Zr3Pd2NiAl3 (P-62m)

Zr3Pd2NiAl3 was derived from Zr3Pt2NiAl3 (P-62m) by replacing Pt by Pd.

How was it computed?
Structure relaxed by r2SCAN in the program VASP. Also run on that structure: the hybrid HSE06 (VASP). Relaxed separately: PBEsol (VASP) and the machine-learned potential MACE-MPA-0.

Computing times, on virtual CPUs of a shared Intel Xeon server
Method | k-points | One run
r2SCAN (VASP) | 5×5×9 | not given
r2SCAN (GPAW) | 5×5×9 | 2.7 min on 6 CPUs
PBEsol (VASP) | 5×5×9 | not given
TPSS (VASP) | 5×5×9 | not given
MS0 (VASP) | 5×5×9 | not given
HSE06 (VASP) | 6×6×8 | not given
MACE-MPA-0 | n/a | under 1 s on 1 CPU
One run is the wall time to compute the 9-atom cell from scratch, at fixed geometry with those k-points, plus any analysis of its bands, orbitals and charges, which differs between methods. HSE06 (VASP) takes its exact exchange from every second k-point along each axis.

The properties listed below are for a state with no moment on Ni. HSE06 tends to make a metal's bands too wide and its moments too large, so a GGA is often nearer to measurement. The density of states is a broadened average over interpolated bands, and can be 20% or more from the value at the Fermi level itself.

Where are the atoms?
The crystal is hexagonal (P-62m). Its primitive cell in fractional coordinates:
a, b, c = 7.082, 7.082, 3.537 Å; α, β, γ = 90°, 90°, 120°
Al 0 0.2423 0.5
Al 0.2423 0 0.5
Al 0.7577 0.7577 0.5
Ni 0 0 0
Zr 0 0.6024 0
Zr 0.6024 0 0
Zr 0.3976 0.3976 0
Pd 0.6667 0.3333 0.5
Pd 0.3333 0.6667 0.5

What does the calculation predict?
Method | Formation energy (eV/atom) | Volume per atom (Å³) | Bulk modulus (GPa) | Density of states within 0.4 eV of E_F (states/eV per atom)
r2SCAN | −0.769 | 17.07 | n/a | 0.48
HSE06 | n/a | n/a | n/a | 0.32
PBEsol | −0.740 | 16.77 | n/a | 0.55
MACE-MPA-0 | −0.727 | 17.29 | 125 | n/a

It has no band gap in r2SCAN. It has none in HSE06 either. The force field EAM has no result, as it relaxes the crystal to another structure.

What is known of its stability?
At 0 K, MACE-MPA-0 finds no imaginary vibration in a supercell of 72 atoms.